Crystal record: BaCa5HfO8 (Immm)

BaCa5HfO8 was modelled from Ba6HfO8 (Fm-3m) by replacing 83.3% of the Ba by Ca in an ordered pattern.

How was it computed?
HSE06: hybrid DFT (our DFT code), gave the structure
r2SCAN: meta-GGA DFT (our DFT code), relaxed for itself
MACE-MPA-0: machine-learned potential, relaxed for itself

Computing times, on virtual CPUs of a shared AMD EPYC server
Method | k-points | One run
HSE06 (our DFT code) | 4×4×4 | 82 s on 2 CPUs
r2SCAN (our DFT code) | 4×4×4 | 56 s on 1 CPU
HLE17 (VASP) | 4×4×4 | not given
HSE06+BSE (VASP) | 4×4×4 | not given
MACE-MPA-0 | n/a | under 1 s on 1 CPU
One run is the wall time to compute the 15-atom cell from scratch, at fixed geometry with those k-points, plus any analysis of its bands, orbitals and charges, which differs between methods. The time of a method with +BSE in its name includes its semilocal bands and screening, but not the run whose gap it borrows.

Where are the atoms?
The crystal is orthorhombic (Immm). Its primitive cell in extended XYZ format, in Å:
15
Lattice="0.1085 4.8902 4.8842 4.9927 0 4.9927 4.8842 4.8902 0.1085" pbc="T T T"
O 2.496 2.555 2.496
O 7.489 7.225 7.489
O 2.203 4.89 4.84
O 7.783 4.89 5.146
O 4.993 2.136 4.993
O 4.993 7.645 4.993
O 4.84 4.89 2.203
O 5.146 4.89 7.783
Ca 0.054 2.445 2.442
Ca 2.496 4.89 2.496
Ca 4.938 2.445 2.551
Ca 2.551 2.445 4.938
Ca 2.442 2.445 0.054
Ba 2.496 0 2.496
Hf 0 0 0

Ba has 6 O at 2.55 to 2.57 Å; Ca has 6 O at 2.34 to 2.47 Å; Hf has 6 O at 2.09 to 2.14 Å.

What is known of its stability?
At 0 K, HSE06 finds no imaginary vibration at the zone centre. Its HSE06 energy of mixing from Ba6HfO8 and Ca6HfO8 in the Fm-3m structure is +58 meV/atom.

What does the calculation predict?
Property | HSE06 | r2SCAN | MACE-MPA-0
Band gap (eV) | 5.05 | 3.95 | n/a
Formation energy (eV/atom) | −3.038 | −3.231 | −3.123
Volume per atom (Å³) | 15.55 | 15.53 | 15.93
Bulk modulus (GPa) | n/a | n/a | 93
Harmonic-mean electron mass (m_e) | n/a | 0.691 | n/a
Shear modulus (GPa) | n/a | n/a | 57

In HSE06 the gap is direct. Excitons were added by the Bethe-Salpeter equation (HSE06+BSE, in VASP), on PBEsol bands moved rigidly to the gap of HSE06. The equation's k-mesh and limited bands can put its refractive index 5% off, or 10% near the absorption edge. HSE06's gap is often 1 to 3 eV too narrow in a wide-gap crystal, and about 1 eV in a thin film, which puts the excitons too low by as much, and an index up to 15% too high. In HSE06+BSE, the mean refractive index at 589 nm is 1.97.